Crystal record: CuAlH4 (Cmmm)

CuAlH4 was modelled from CuAlF4 (Cmmm; itself made from FeF2 by substitution) by replacing F by H.

Method
The geometry is from PBE+D3(BJ) (GPAW, 600 eV cutoff) under symmetry constraints.

Computing times, on virtual CPUs of a shared server
Method | k-points | One run
PBE+D3(BJ) (GPAW) | 7×7×13 | 54 s on 2 CPUs
r2SCAN+rVV10 (VASP) | 7×7×13 | not given
One run is the wall time to compute the 6-atom cell from scratch, at fixed geometry with those k-points, plus any analysis of its bands, orbitals and charges, which differs between methods.

The cell's proportions changed by 23% as it relaxed. The density of states is a broadened average over interpolated bands, and can be 20% or more from the value at the Fermi level itself.

Structure
data_CuAlH4
_symmetry_space_group_name_H-M 'Cmmm'
_symmetry_Int_Tables_number 65
_cell_length_a 5.895
_cell_length_b 6.08
_cell_length_c 2.655
_cell_angle_alpha 90
_cell_angle_beta 90
_cell_angle_gamma 90
loop_
_atom_site_label
_atom_site_fract_x
_atom_site_fract_y
_atom_site_fract_z
H1 0 0.305 0
H2 0.2016 0 0.5
Al1 0 0.5 0.5
Cu1 0 0 0

Properties
Property | PBE+D3(BJ)
Formation energy (eV/atom) | 0.124
Volume per atom (Å³) | 7.93
Density of states at E_F (states/eV per atom) | 0.02

It has no band gap in PBE+D3(BJ), and the states at the Fermi level are mainly Cu d, H s and Al p. Local-orbital LDA in the program SIESTA disagrees on the formation energy, giving −0.037 eV/atom.

Stability
In PBE+D3(BJ) it is unstable against its elements.